Relaxed structures: In17RuP12As6

A second Ru atom was put on In sites at different distances from the first, in Ru-doped In3P2As. All runs used one cell of 36 atoms, in which the atoms and the lattice relaxed.

In17RuP12As6 (Cm), spin-polarized, relaxed in PBEsol:
{"group": "Cm", "cell": {"a": 15.461, "b": 12.537, "c": 9.958, "beta": 105.56}, "sites": [["As", "2a", 0.0018, 0, 0.6658], ["As", "2a", 0.1533, 0.5, 0.0152], ["As", "4b", 0.1543, 0.1673, 0.0174], ["As", "4b", 0.485, 0.1646, 0.6798], ["In", "2a", 0.0536, 0, 0.9431], ["In", "2a", 0.2242, 0.5, 0.2831], ["In", "2a", 0.2794, 0.5, 0.8868], ["In", "2a", 0.3791, 0, 0.6069], ["In", "2a", 0.4448, 0, 0.2227], ["In", "4b", 0.0517, 0.3329, 0.949], ["In", "4b", 0.1139, 0.3319, 0.5532], ["In", "4b", 0.2218, 0.1649, 0.2882], ["In", "4b", 0.2784, 0.1652, 0.8812], ["In", "4b", 0.3896, 0.3362, 0.6066], ["In", "4b", 0.446, 0.3346, 0.2263], ["P", "2a", 0.0976, 0.5, 0.402], ["P", "2a", 0.2456, 0, 0.716], ["P", "2a", 0.3199, 0, 0.3453], ["P", "2a", 0.4306, 0.5, 0.0702], ["P", "4b", 0.0983, 0.1518, 0.4191], ["P", "4b", 0.2665, 0.3346, 0.7338], ["P", "4b", 0.3187, 0.3327, 0.3465], ["P", "4b", 0.4281, 0.1669, 0.0722], ["Ru", "2a", 0.1156, 0, 0.5465]]}

In17RuP12As6 (Cm), spin-polarized, relaxed in r2SCAN+rVV10:
{"group": "Cm", "cell": {"a": 15.482, "b": 12.55, "c": 9.965, "beta": 105.61}, "sites": [["As", "2a", 0.0011, 0, 0.666], ["As", "2a", 0.1534, 0.5, 0.0151], ["As", "4b", 0.1541, 0.1674, 0.0174], ["As", "4b", 0.4849, 0.1646, 0.6797], ["In", "2a", 0.0539, 0, 0.9428], ["In", "2a", 0.2241, 0.5, 0.2829], ["In", "2a", 0.2795, 0.5, 0.887], ["In", "2a", 0.3795, 0, 0.6073], ["In", "2a", 0.4445, 0, 0.2229], ["In", "4b", 0.0519, 0.3331, 0.9488], ["In", "4b", 0.1137, 0.3323, 0.5537], ["In", "4b", 0.2217, 0.165, 0.2878], ["In", "4b", 0.2781, 0.1655, 0.8817], ["In", "4b", 0.3898, 0.3361, 0.6068], ["In", "4b", 0.4458, 0.3345, 0.2261], ["P", "2a", 0.0976, 0.5, 0.402], ["P", "2a", 0.2465, 0, 0.7173], ["P", "2a", 0.3197, 0, 0.3455], ["P", "2a", 0.4309, 0.5, 0.0701], ["P", "4b", 0.0983, 0.1532, 0.4184], ["P", "4b", 0.2666, 0.3346, 0.7339], ["P", "4b", 0.3187, 0.3326, 0.3464], ["P", "4b", 0.4282, 0.1669, 0.072], ["Ru", "2a", 0.1156, 0, 0.5462]]}

In8RuP6As3 (Cm), close pair, relaxed in PBEsol:
{"group": "Cm", "cell": {"a": 15.44, "b": 12.452, "c": 9.858, "beta": 105.61}, "sites": [["As", "2a", 0.0029, 0, 0.6646], ["As", "2a", 0.1536, 0.5, 0.0142], ["As", "4b", 0.1562, 0.1666, 0.0162], ["As", "4b", 0.4747, 0.1508, 0.6737], ["In", "2a", 0.0542, 0, 0.9424], ["In", "2a", 0.2241, 0.5, 0.284], ["In", "2a", 0.2803, 0.5, 0.8873], ["In", "2a", 0.4417, 0, 0.23], ["In", "4b", 0.0511, 0.3338, 0.9466], ["In", "4b", 0.1101, 0.3326, 0.554], ["In", "4b", 0.2237, 0.1627, 0.2928], ["In", "4b", 0.2797, 0.1652, 0.8761], ["In", "4b", 0.3897, 0.3356, 0.6063], ["In", "4b", 0.4459, 0.3343, 0.2254], ["P", "2a", 0.0973, 0.5, 0.4013], ["P", "2a", 0.2587, 0, 0.6994], ["P", "2a", 0.3261, 0, 0.3765], ["P", "2a", 0.4315, 0.5, 0.0693], ["P", "4b", 0.0971, 0.1521, 0.4193], ["P", "4b", 0.2648, 0.3356, 0.7309], ["P", "4b", 0.3187, 0.3324, 0.3446], ["P", "4b", 0.4276, 0.1651, 0.0723], ["Ru", "2a", 0.122, 0, 0.5519], ["Ru", "2a", 0.3789, 0, 0.6125]]}

In8RuP6As3 (Cm), middle pair, relaxed in PBEsol:
{"group": "Cm", "cell": {"a": 15.409, "b": 12.453, "c": 9.898, "beta": 105.47}, "sites": [["As", "2a", 0.0016, 0, 0.6646], ["As", "2a", 0.1566, 0.5, 0.0369], ["As", "4b", 0.1544, 0.1673, 0.0179], ["As", "4b", 0.4867, 0.1643, 0.6761], ["In", "2a", 0.0525, 0, 0.9428], ["In", "2a", 0.2778, 0.5, 0.8909], ["In", "2a", 0.3798, 0, 0.6081], ["In", "2a", 0.4502, 0, 0.2266], ["In", "4b", 0.0508, 0.3326, 0.9497], ["In", "4b", 0.1164, 0.334, 0.5477], ["In", "4b", 0.2222, 0.1674, 0.2891], ["In", "4b", 0.2789, 0.1646, 0.8825], ["In", "4b", 0.388, 0.3374, 0.6041], ["In", "4b", 0.4417, 0.3367, 0.2292], ["P", "2a", 0.1137, 0.5, 0.3869], ["P", "2a", 0.2476, 0, 0.7179], ["P", "2a", 0.3225, 0, 0.3456], ["P", "2a", 0.43, 0.5, 0.0699], ["P", "4b", 0.0969, 0.1509, 0.4178], ["P", "4b", 0.2666, 0.3348, 0.7356], ["P", "4b", 0.3074, 0.35, 0.3419], ["P", "4b", 0.4276, 0.1679, 0.0749], ["Ru", "2a", 0.1171, 0, 0.5479], ["Ru", "2a", 0.2253, 0.5, 0.2789]]}

In8RuP6As3 (Cm), far pair, relaxed in PBEsol:
{"group": "Cm", "cell": {"a": 15.363, "b": 12.494, "c": 9.88, "beta": 105.3}, "sites": [["As", "2a", 0.0029, 0, 0.6638], ["As", "2a", 0.1542, 0.5, 0.0147], ["As", "4b", 0.1527, 0.1694, 0.0155], ["As", "4b", 0.4855, 0.1648, 0.6822], ["In", "2a", 0.0542, 0, 0.9415], ["In", "2a", 0.2202, 0.5, 0.2841], ["In", "2a", 0.2807, 0.5, 0.8857], ["In", "2a", 0.3801, 0, 0.6023], ["In", "4b", 0.0483, 0.3363, 0.9549], ["In", "4b", 0.1134, 0.3336, 0.5504], ["In", "4b", 0.2234, 0.1649, 0.2865], ["In", "4b", 0.2811, 0.1636, 0.884], ["In", "4b", 0.3906, 0.3368, 0.6066], ["In", "4b", 0.4459, 0.3312, 0.2242], ["P", "2a", 0.0817, 0.5, 0.3856], ["P", "2a", 0.2465, 0, 0.7142], ["P", "2a", 0.3301, 0, 0.3314], ["P", "2a", 0.4311, 0.5, 0.0696], ["P", "4b", 0.0989, 0.1528, 0.4168], ["P", "4b", 0.2671, 0.3343, 0.7337], ["P", "4b", 0.3182, 0.3341, 0.3463], ["P", "4b", 0.4282, 0.1474, 0.0918], ["Ru", "2a", 0.1174, 0, 0.5426], ["Ru", "2a", 0.4444, 0, 0.2284]]}

In8RuP6As3 (Cm), far pair, relaxed in r2SCAN+rVV10:
{"group": "Cm", "cell": {"a": 15.382, "b": 12.504, "c": 9.894, "beta": 105.37}, "sites": [["As", "2a", 0.002, 0, 0.6643], ["As", "2a", 0.1542, 0.5, 0.0147], ["As", "4b", 0.1525, 0.1692, 0.0158], ["As", "4b", 0.4853, 0.1649, 0.6824], ["In", "2a", 0.0542, 0, 0.9415], ["In", "2a", 0.22, 0.5, 0.2839], ["In", "2a", 0.2805, 0.5, 0.8861], ["In", "2a", 0.3807, 0, 0.6022], ["In", "4b", 0.0487, 0.3362, 0.9545], ["In", "4b", 0.1131, 0.3336, 0.5514], ["In", "4b", 0.2241, 0.1644, 0.286], ["In", "4b", 0.2802, 0.1639, 0.8841], ["In", "4b", 0.3905, 0.3365, 0.6068], ["In", "4b", 0.4456, 0.3316, 0.2246], ["P", "2a", 0.0824, 0.5, 0.387], ["P", "2a", 0.2475, 0, 0.7148], ["P", "2a", 0.3307, 0, 0.332], ["P", "2a", 0.4311, 0.5, 0.0696], ["P", "4b", 0.0993, 0.1538, 0.4161], ["P", "4b", 0.267, 0.3344, 0.7339], ["P", "4b", 0.318, 0.3341, 0.3465], ["P", "4b", 0.428, 0.149, 0.09], ["Ru", "2a", 0.1171, 0, 0.5428], ["Ru", "2a", 0.4449, 0, 0.2268]]}

In3P2As (Cm), relaxed in r2SCAN+rVV10:
{"group": "Cm", "cell": {"a": 15.594, "b": 4.198, "c": 10.024, "beta": 105.69}, "sites": [["As", "2a", 0.1529, 0.5, 0.6795], ["As", "2a", 0.3205, 0, 0.0146], ["In", "2a", 0.0523, 0, 0.6073], ["In", "2a", 0.1109, 0, 0.2238], ["In", "2a", 0.219, 0.5, 0.9487], ["In", "2a", 0.2801, 0.5, 0.5532], ["In", "2a", 0.3905, 0, 0.2823], ["In", "2a", 0.4464, 0, 0.8854], ["P", "2a", 0.0956, 0.5, 0.0721], ["P", "2a", 0.2645, 0, 0.4019], ["P", "2a", 0.431, 0.5, 0.7346], ["P", "2a", 0.4862, 0.5, 0.3466]]}
